Relaxed structures: BeHgC2N4

In BeHgC2N4, every C atom was replaced by Si or Ge. Each began in the structure of BeHgC2N4, and the atoms and the lattice relaxed within its symmetry.

BeHgC2N4 (C222), relaxed in r2SCAN (VASP):
{"group": "C222", "cell": {"a": 4.745, "b": 8.936, "c": 4.946}, "sites": [["Be", "2c", 0, 0.5, 0.5], ["C", "4k", 0.25, 0.25, 0.3051], ["Hg", "2a", 0, 0, 0], ["N", "8l", 0.2058, 0.3852, 0.3021]]}

BeHgC2N4 (C222), relaxed in PBEsol (VASP):
{"group": "C222", "cell": {"a": 4.728, "b": 8.94, "c": 4.907}, "sites": [["Be", "2c", 0, 0.5, 0.5], ["C", "4k", 0.25, 0.25, 0.3044], ["Hg", "2a", 0, 0, 0], ["N", "8l", 0.2074, 0.3859, 0.3016]]}

BeHgC2N4 (C222), relaxed in mBEEF (VASP):
{"group": "C222", "cell": {"a": 4.797, "b": 8.886, "c": 4.97}, "sites": [["Be", "2c", 0, 0.5, 0.5], ["C", "4k", 0.25, 0.25, 0.3047], ["Hg", "2a", 0, 0, 0], ["N", "8l", 0.2059, 0.3856, 0.3017]]}

BeHgSi2N4 (C222), unstable to distortion according to a learned potential, relaxed in PBEsol (VASP):
{"group": "C222", "cell": {"a": 4.693, "b": 10.297, "c": 4.926}, "sites": [["Be", "2c", 0, 0.5, 0.5], ["Hg", "2a", 0, 0, 0], ["N", "8l", 0.198, 0.4029, 0.2869], ["Si", "4k", 0.25, 0.25, 0.3491]]}

BeHgSi2N4 (C222), unstable to distortion according to a learned potential, relaxed in mBEEF (VASP):
{"group": "C222", "cell": {"a": 4.808, "b": 10.281, "c": 4.987}, "sites": [["Be", "2c", 0, 0.5, 0.5], ["Hg", "2a", 0, 0, 0], ["N", "8l", 0.2, 0.4019, 0.2926], ["Si", "4k", 0.25, 0.25, 0.3329]]}

BeHgGe2N4 (C222), unstable to distortion according to a learned potential, relaxed in PBEsol (VASP):
{"group": "C222", "cell": {"a": 4.955, "b": 10.468, "c": 4.865}, "sites": [["Be", "2c", 0, 0.5, 0.5], ["Ge", "4k", 0.25, 0.25, 0.3362], ["Hg", "2a", 0, 0, 0], ["N", "8l", 0.1927, 0.4084, 0.2789]]}

BeHgGe2N4 (C222), unstable to distortion according to a learned potential, relaxed in mBEEF (VASP):
{"group": "C222", "cell": {"a": 4.849, "b": 10.513, "c": 5.099}, "sites": [["Be", "2c", 0, 0.5, 0.5], ["Ge", "4k", 0.25, 0.25, 0.3323], ["Hg", "2a", 0, 0, 0], ["N", "8l", 0.1946, 0.4083, 0.2836]]}
